Crystal record: Pt2SiSn (Fdd2)

This crystal was built from Pt2GeSn (P21/m) by rearranging the Ge and Sn atoms into a pattern of space group Fdd2, then replacing Ge by Si.

The geometry is from PBEsol (420 eV cutoff) under symmetry constraints. Values from the hybrid HSE06 and the machine-learned potential MACE-MPA-0 follow a separate relaxation.

Computing times, on virtual CPUs of a shared AMD EPYC server
Method | k-points | One run
PBEsol | 5×5×5 | 1.7 min on 1 CPU
r2SCAN | 5×5×5 | 1.8 min on 1 CPU
HSE06 | 5×5×5 | 2.1 min on 8 CPUs
MACE-MPA-0 | n/a | under 1 s on 1 CPU
One run is the wall time to compute the 16-atom cell from scratch, at fixed geometry with those k-points, plus any analysis of its bands, orbitals and charges, which differs between methods.

HSE06 tends to make a metal's bands too wide and its moments too large, so a GGA is often nearer to measurement. The density of states is a broadened average over interpolated bands, and can be 20% or more from the value at the Fermi level itself.

Property | PBEsol | HSE06 | MACE-MPA-0
Formation energy (eV/atom) | −0.609 | −0.684 | −0.602
Volume per atom (Å³) | 17.55 | 17.60 | 17.89
Bulk modulus (GPa) | 162 | n/a | 134
Density of states within 0.4 eV of E_F (states/eV per atom) | 0.39 | 0.30 | n/a
Shear modulus (GPa) | 37 | n/a | 25
Debye temperature from elasticity (K) | 221 | n/a | 184
Highest phonon at Γ (cm⁻¹) | 348 | n/a | 349

It has no band gap in PBEsol. It has none in HSE06 either.

At 0 K, PBEsol finds no imaginary vibration at the zone centre, though r2SCAN in a DFT program finds a vibration that is very soft or unstable.

data_Pt2SiSn
_symmetry_space_group_name_H-M 'Fdd2'
_symmetry_Int_Tables_number 43
_cell_length_a 10.784
_cell_length_b 13.589
_cell_length_c 7.665
_cell_angle_alpha 90
_cell_angle_beta 90
_cell_angle_gamma 90
loop_
_atom_site_label
_atom_site_fract_x
_atom_site_fract_y
_atom_site_fract_z
Si1 0.1421 0.0858 0.4996
Sn1 0.1415 0.3347 0.2498
Pt1 0 0 0.3
Pt2 0 0 0.7048
Pt3 0.0059 0.2351 0.4944